Relaxed structures: FeCo3

Films of FeCo3 with (10-10) faces were cut to different thicknesses. Each has the bulk's composition, and bare surfaces. The in-plane lattice was held at the bulk's, and all atoms relaxed.

FeCo3 (P-3m1), spin-polarized, relaxed in PBEsol:
{"group": "P-3m1", "cell": {"a": 2.449, "c": 15.7}, "sites": [["Co", "2d", "1/3", "2/3", 0.1843], ["Co", "2d", "1/3", "2/3", 0.4367], ["Co", "2d", "1/3", "2/3", 0.6896], ["Fe", "2d", "1/3", "2/3", 0.9407]]}

FeCo3 (P-3m1), spin-polarized, relaxed in r2SCAN (doubtful):
{"group": "P-3m1", "cell": {"a": 2.48, "c": 16.53}, "sites": [["Co", "2d", "1/3", "2/3", 0.196], ["Co", "2d", "1/3", "2/3", 0.4408], ["Co", "2d", "1/3", "2/3", 0.6848], ["Fe", "2d", "1/3", "2/3", 0.9337]]}

The (10-10) surface of FeCo3 (P-3m1), 4.2 Å film, spin-polarized, relaxed in PBEsol:
16
Lattice="2.4494 0 0 0 15.7006 0 0 0 15.8268" pbc="T T F"
Fe 1.225 1.061 6.376
Co 1.225 12.734 6.533
Co 1.225 4.903 6.593
Co 1.225 8.824 6.579
Co 0 2.961 7.23
Co 0 6.868 7.19
Co 0 10.79 7.17
Fe 0 14.742 7.2
Fe 0 0.958 8.627
Co 0 8.832 8.636
Co 0 12.74 8.597
Co 0 4.91 8.657
Co 1.225 6.876 9.248
Co 1.225 10.797 9.234
Co 1.225 2.967 9.294
Fe 1.225 14.639 9.45

The (10-10) surface of FeCo3 (P-3m1), 4.2 Å film, spin-polarized, relaxed in r2SCAN:
16
Lattice="2.4805 0 0 0 16.5302 0 0 0 15.8268" pbc="T T F"
Fe 1.24 1.225 6.488
Co 1.24 5.276 6.557
Co 1.24 9.344 6.701
Co 0 3.247 6.894
Co 1.24 13.425 6.959
Co 0 7.293 7.103
Co 0 11.351 7.237
Fe 0 15.56 7.16
Co 0 5.179 8.59
Fe 0 0.971 8.667
Co 0 9.237 8.723
Co 1.24 3.105 8.868
Co 0 13.283 8.932
Co 1.24 7.186 9.126
Co 1.24 11.254 9.269
Fe 1.24 15.305 9.338

The (10-10) surface of FeCo3 (P-3m1), 6.4 Å film, spin-polarized, relaxed in PBEsol:
24
Lattice="2.4494 0 0 0 15.7006 0 0 0 17.9468" pbc="T T F"
Fe 1.225 1.039 6.364
Co 1.225 4.951 6.522
Co 1.225 8.822 6.535
Co 1.225 12.687 6.528
Fe 0 14.681 7.134
Co 0 3.017 7.164
Co 0 6.88 7.181
Co 0 10.757 7.182
Fe 0 1.004 8.532
Co 0 4.926 8.618
Co 0 8.827 8.616
Co 0 12.728 8.605
Co 1.225 2.973 9.341
Co 1.225 6.874 9.331
Co 1.225 10.774 9.329
Fe 1.225 14.696 9.414
Fe 1.225 1.02 10.813
Co 1.225 4.943 10.765
Co 1.225 8.821 10.766
Co 1.225 12.684 10.783
Co 0 3.014 11.418
Co 0 6.879 11.412
Co 0 10.75 11.425
Fe 0 14.662 11.583

The (10-10) surface of FeCo3 (P-3m1), 8.5 Å film, spin-polarized, relaxed in PBEsol (doubtful):
32
Lattice="2.4494 0 0 0 15.7006 0 0 0 20.0669" pbc="T T F"
Fe 1.225 1.002 6.461
Co 1.225 12.737 6.527
Co 1.225 4.898 6.557
Co 1.225 8.834 6.554
Co 0 2.949 7.199
Co 0 6.869 7.179
Co 0 10.801 7.183
Fe 0 14.705 7.193
Fe 0 0.942 8.634
Co 0 4.904 8.621
Co 0 8.834 8.615
Co 0 12.767 8.609
Co 1.225 2.931 9.308
Co 1.225 6.866 9.311
Co 1.225 10.805 9.306
Fe 1.225 14.754 9.353
Fe 1.225 0.946 10.714
Co 1.225 4.896 10.761
Co 1.225 8.834 10.756
Co 1.225 12.769 10.759
Co 0 10.796 11.445
Fe 0 14.758 11.433
Co 0 2.934 11.458
Co 0 6.867 11.452
Fe 0 0.996 12.874
Co 0 4.9 12.884
Co 0 8.831 12.888
Co 0 12.752 12.868
Co 1.225 2.963 13.54
Co 1.225 6.867 13.513
Co 1.225 10.803 13.509
Fe 1.225 14.699 13.606

The (10-10) surface of FeCo3 (P-3m1), 10.6 Å film, spin-polarized, relaxed in PBEsol (doubtful):
40
Lattice="2.4494 0 0 0 15.7006 0 0 0 22.187" pbc="T T F"
Fe 1.225 0.996 6.459
Co 1.225 4.903 6.543
Co 1.225 8.839 6.542
Co 1.225 12.741 6.524
Co 0 2.953 7.193
Co 0 6.873 7.17
Co 0 10.804 7.182
Fe 0 14.703 7.197
Fe 0 0.945 8.628
Co 0 4.901 8.612
Co 0 8.837 8.608
Co 0 12.773 8.606
Co 1.225 2.923 9.313
Co 1.225 6.865 9.311
Co 1.225 10.809 9.31
Fe 1.225 14.759 9.348
Fe 1.225 0.94 10.736
Co 1.225 4.895 10.747
Co 1.225 8.834 10.743
Co 1.225 12.777 10.749
Co 0 2.924 11.438
Co 0 6.866 11.444
Co 0 10.806 11.44
Fe 0 14.76 11.451
Fe 0 0.942 12.839
Co 0 4.892 12.877
Co 0 8.835 12.876
Co 0 12.777 12.874
Co 1.225 2.927 13.581
Co 1.225 6.864 13.579
Co 1.225 10.799 13.575
Fe 1.225 14.755 13.559
Fe 1.225 0.997 14.99
Co 1.225 4.896 15.005
Co 1.225 8.828 15.017
Co 1.225 12.748 14.994
Co 0 6.862 15.645
Co 0 10.798 15.644
Co 0 2.96 15.663
Fe 0 14.705 15.728
